Computed properties of CrCo2Ni2 (C2/m)

This crystal was built from CrCo4 (I4/m) by replacing 50% of the Co by Ni in an ordered pattern.

Structure relaxed by r2SCAN in our DFT code. Also run on that structure: r2SCAN+rVV10 (VASP) and mBEEF (VASP). Relaxed separately: the machine-learned potential PET-OMat-S.

Computing times, on virtual CPUs of a shared AMD EPYC server
Method | k-points | One run
r2SCAN (our DFT code) | 12×12×12 | 2.8 min on 2 CPUs
r2SCAN+rVV10 (VASP) | 12×12×12 | not given
mBEEF (VASP) | 12×12×12 | not given
HSE06 (our DFT code) | 10×10×10 | 80 s on 16 CPUs
PET-OMat-S | n/a | under 1 s on 1 CPU
PBEsol+DMFT (w2dynamics) | 12×12×12 | not given
One run is the wall time to compute the 5-atom cell from scratch, at fixed geometry with those k-points, plus any analysis of its bands, orbitals and charges, which differs between methods. DMFT's k-points and times are for primitive cells, which can have fewer atoms, and one run covers its bands and all the iterations of its loop.

r2SCAN tends to overstate a metal's moments. mBEEF is a meta-GGA that was fitted to molecules, solids and adsorption together. The density of states is a broadened average over interpolated bands, and can be 20% or more from the value at the Fermi level itself. Bulk CrCo2Ni2 was computed with parallel spins. At its relaxed geometry under PBEsol, one antiparallel start ends about 30 meV per magnetic atom higher, and no other order was tried. That test may not hold for r2SCAN, which finds much larger moments.

The crystal is monoclinic (C2/m). Its primitive cell in extended XYZ format, in Å:
5
Lattice="-2.864 2.7929 1.7692 2.864 -2.7929 1.7692 2.7851 2.7143 -1.7692" pbc="T T T"
Cr 0 0 0
Ni 2.243 1.062 0
Ni 0.542 1.652 1.769
Co 1.053 3.307 0
Co 1.732 -0.593 1.769

At 0 K, r2SCAN finds no imaginary vibration at the zone centre. In r2SCAN it is unstable against its elements.

Formation energy (eV/atom): PET-OMat-S gives 0.038
Spin moment per atom (μB): r2SCAN+rVV10 gives 1.31, mBEEF gives 1.44
Volume per atom (Å³): PET-OMat-S gives 10.80
Bulk modulus (GPa): PET-OMat-S gives 172
Density of states within 0.4 eV of E_F (states/eV per atom): r2SCAN+rVV10 gives 1.24, mBEEF gives 1.10

The hybrid HSE12s in our DFT code has no result, as it relaxes the crystal to another structure. Dynamical mean-field theory (PBEsol+DMFT in w2dynamics; U = 7.3 eV and J = 0.88 eV on Co d; U = 4.5 eV and J = 0.7 eV on Cr d; U = 8.5 eV and J = 0.93 eV on Ni d) describes the paramagnet at 600 K. Such results depend on U and J. The paramagnet is a metal whose quasiparticles are damped, so its mass enhancement is rough. It has a mass enhancement of 2.0 and unscreened d moments of up to 1.0 μB.